CuAlSTe (P1)

This crystal was modelled from CuAlSTe (I212121) by rearranging the Al and Cu atoms into a pattern of space group P1.

How was it computed?
r2SCAN: meta-GGA DFT (VASP), gave the structure
B1WC: hybrid DFT (VASP), at the r2SCAN geometry
PBEsol: plane-wave DFT (GPAW), relaxed for itself

Computing times, on virtual CPUs of a shared Intel Xeon server
Method | k-points | One run
r2SCAN (VASP) | 4×4×4 | not given
r2SCAN (GPAW) | 4×4×4 | 15 min on 8 CPUs
PBEsol (GPAW) | 4×4×4 | 2.5 min on 8 CPUs
MS0 (VASP) | 4×4×4 | not given
B1WC (VASP) | 3×3×2 | not given
One run is the wall time to compute the 16-atom cell from scratch, at fixed geometry with those k-points, plus any analysis of its bands, orbitals and charges, which differs between methods.

Spin-orbit coupling is left out of the properties listed below, though the crystal holds Te. The formation energy's elemental references include the S8 molecule. B1WC is a global hybrid on the Wu-Cohen GGA, made for ferroelectric oxides.

Where are the atoms?
The crystal is triclinic (P1). Its primitive cell in extended XYZ format, in Å:
16
Lattice="-2.8212 2.8139 5.6298 2.8157 -2.8086 5.6244 5.7028 5.7384 -0.0001" pbc="T T T"
Al 0.115 4.22 6.952
Al 2.72 -1.36 4.343
Al 2.95 4.261 4.567
Al 0.019 1.334 4.441
Cu 5.609 4.393 6.809
Cu 2.764 1.528 6.735
Cu 2.908 7.107 6.962
Cu 5.697 1.521 4.6
S -1.351 2.868 5.686
S 4.253 2.901 5.727
S 1.406 0.011 5.688
S 1.463 5.611 5.736
Te 1.384 2.926 2.817
Te 4.244 5.649 8.542
Te 1.547 2.854 8.569
Te 4.214 5.748 2.828

What does the calculation predict?
Property | r2SCAN | B1WC | PBEsol
Band gap (eV) | 0.36 | 0.86 | 0.04
Formation energy (eV/atom) | −0.591 | n/a | −0.466
Volume per atom (Å³) | 22.65 | n/a | 22.28
Harmonic-mean electron mass (m_e) | 0.268 | n/a | n/a

In r2SCAN the gap is nearly direct in this ordered cell; the valence edge is mainly Cu d and Te p. The hybrid HSE06 in the program VASP has no result, as it relaxes the crystal to another structure.

What is known of its stability?
At 0 K, the machine-learned potential MACE-MPA-0 finds no imaginary vibration at the zone centre. In r2SCAN another ordering, of space group C2, lies 45 meV/atom lower.